Tetragonal MgCu2TiSe4 from first principles

MgCu2TiSe4 was built from MgAg2TiS4 (I-4) by replacing Ag by Cu, then replacing S by Se.

How was it computed?
VASP relaxed the cell in HSE06, with PBE PAW potentials (Mg, Ti_sv, Cu, Se), a 520 eV cutoff, Gaussian smearing of 0.02 eV, 25% exact exchange screened at 0.2 1/Å, and energies, forces and stresses corrected to twice the k-points along each axis by r2SCAN's change. That geometry also served for TASK (VASP). A copy was also relaxed with r2SCAN (VASP) and the machine-learned potential MACE-MPA-0.

Computing times, on virtual CPUs of a shared Intel Xeon server
Method | k-points | One run
HSE06 (VASP) | 3×3×3 | not given
r2SCAN (VASP) | 6×6×6 | not given
TASK (VASP) | 6×6×6 | not given
HSEsol (VASP) | 3×3×3 | not given
MACE-MPA-0 | n/a | under 1 s on 1 CPU
PBEsol+DMFT (w2dynamics) | 6×6×6 | 5.1 min on 8 CPUs
One run is the wall time to compute the 8-atom cell from scratch, at fixed geometry with those k-points, plus any analysis of its bands, orbitals and charges, which differs between methods. Semilocal runs correct the energies, forces and stresses of HSE06 (VASP) for a coarse k-mesh, and a single run's time leaves them out. DMFT's k-points and times are for primitive cells, which can have fewer atoms, and one run covers its bands and all the iterations of its loop.

TASK is a meta-GGA for band gaps, whose exchange depends strongly on the kinetic energy density, with LDA correlation. The HSE06 k-mesh is coarse, which can put its gap about 0.05 eV off.

Where are the atoms?
The crystal is tetragonal (I-4). Its primitive cell in extended XYZ format, in Å:
8
Lattice="-2.848 2.848 5.6894 2.848 -2.848 5.6894 2.848 2.848 -5.6894" pbc="T T T"
Mg 0 0 5.689
Se 1.505 -1.449 7.174
Se 1.399 1.343 -1.485
Se 1.343 4.297 1.485
Se 1.449 1.505 4.204
Ti 0 2.848 2.845
Cu 0 0 0
Cu 2.848 0 2.845

Mg has 4 Se at 2.56 Å; Ti has 4 Se at 2.40 Å; Cu has 4 Se at 2.44 to 2.46 Å.

What is known of its stability?
At 0 K, MACE-MPA-0 finds no imaginary vibration in a supercell of 64 atoms.

What does the calculation predict?
Property | Method and value
Band gap (eV) | HSE06 gives 1.84, r2SCAN gives 0.97, TASK gives 1.13
Formation energy (eV/atom) | HSE06 gives −0.886, r2SCAN gives −0.870, MACE-MPA-0 gives −0.717
Volume per atom (Å³) | HSE06 gives 23.07, r2SCAN gives 22.83, MACE-MPA-0 gives 23.56
Bulk modulus (GPa) | MACE-MPA-0 gives 53

In HSE06 the gap is indirect. Dynamical mean-field theory (PBEsol+DMFT in w2dynamics; U = 3.7 eV and J = 0.57 eV on Ti d; a static U of 3 eV on Se p) describes the paramagnet at 600 K. Such results depend on U and J, and a gap is typically 0.6 eV off. The paramagnet is an insulator, whose states are 7% Ti d just below the gap and 77% just above. It has a gap of about 0.7 eV and no large unscreened d moment.